Relaxed structures: Ga5P2As2Sb

Biaxial strain was applied to Ga5P2As2Sb in the (10-10) plane. Positive strain is tensile. Indices refer to the conventional cell of the ordered crystal (R3m). The atoms and the rest of the lattice relaxed, so that the only stress is the imposed one.

Ga5P2As2Sb (R3m), -0.8% biaxial strain in the (10-10) plane, relaxed in PBE (VASP):
{"group": "Cm", "cell": {"a": 7.076, "b": 4.03, "c": 16.663, "beta": 98.36}, "sites": [["As", "2a", 0.0505, 0, 0.1505], ["As", "2a", 0.4506, 0, 0.35], ["Ga", "2a", 0.0001, 0, 0.0002], ["Ga", "2a", 0.1026, 0.5, 0.8134], ["Ga", "2a", 0.1956, 0, 0.587], ["Ga", "2a", 0.2995, 0.5, 0.3996], ["Ga", "2a", 0.3994, 0, 0.2], ["P", "2a", 0.153, 0.5, 0.9566], ["P", "2a", 0.3485, 0.5, 0.544], ["Sb", "2a", 0.2503, 0, 0.7488]]}

Ga5P2As2Sb (R3m), -1.6% biaxial strain in the (10-10) plane, relaxed in PBE (VASP):
{"group": "Cm", "cell": {"a": 7.109, "b": 3.997, "c": 16.542, "beta": 98.66}, "sites": [["As", "2a", 0.0512, 0, 0.1507], ["As", "2a", 0.4511, 0, 0.3502], ["Ga", "2a", 0.0001, 0, 0.0001], ["Ga", "2a", 0.1019, 0.5, 0.8133], ["Ga", "2a", 0.1948, 0, 0.5867], ["Ga", "2a", 0.2989, 0.5, 0.3994], ["Ga", "2a", 0.399, 0, 0.1998], ["P", "2a", 0.1538, 0.5, 0.9569], ["P", "2a", 0.3486, 0.5, 0.5442], ["Sb", "2a", 0.2506, 0, 0.7487]]}

Ga5P2As2Sb (R3m), -2.4% biaxial strain in the (10-10) plane, relaxed in PBE (VASP):
{"group": "Cm", "cell": {"a": 7.143, "b": 3.965, "c": 16.421, "beta": 98.98}, "sites": [["As", "2a", 0.0519, 0, 0.151], ["As", "2a", 0.4516, 0, 0.3504], ["Ga", "2a", 0.0001, 0, 0.9999], ["Ga", "2a", 0.101, 0.5, 0.8131], ["Ga", "2a", 0.194, 0, 0.5864], ["Ga", "2a", 0.2984, 0.5, 0.3992], ["Ga", "2a", 0.3986, 0, 0.1996], ["P", "2a", 0.1547, 0.5, 0.9572], ["P", "2a", 0.3487, 0.5, 0.5445], ["Sb", "2a", 0.2509, 0, 0.7488]]}

Ga5P2As2Sb (R3m), -2.4% biaxial strain in the (10-10) plane, other dimensions held, relaxed in PBE (VASP):
{"group": "Cm", "cell": {"a": 7.036, "b": 3.965, "c": 16.389, "beta": 98.23}, "sites": [["As", "2a", 0.0486, 0.5, 0.6498], ["As", "2a", 0.4483, 0.5, 0.8493], ["Ga", "2a", 0.101, 0.5, 0.8001], ["Ga", "2a", 0.2012, 0, 0.6006], ["Ga", "2a", 0.3065, 0.5, 0.4135], ["Ga", "2a", 0.398, 0, 0.1865], ["Ga", "2a", 0.4999, 0.5, 0], ["P", "2a", 0.1521, 0, 0.4557], ["P", "2a", 0.3456, 0, 0.0428], ["Sb", "2a", 0.2489, 0.5, 0.2517]]}
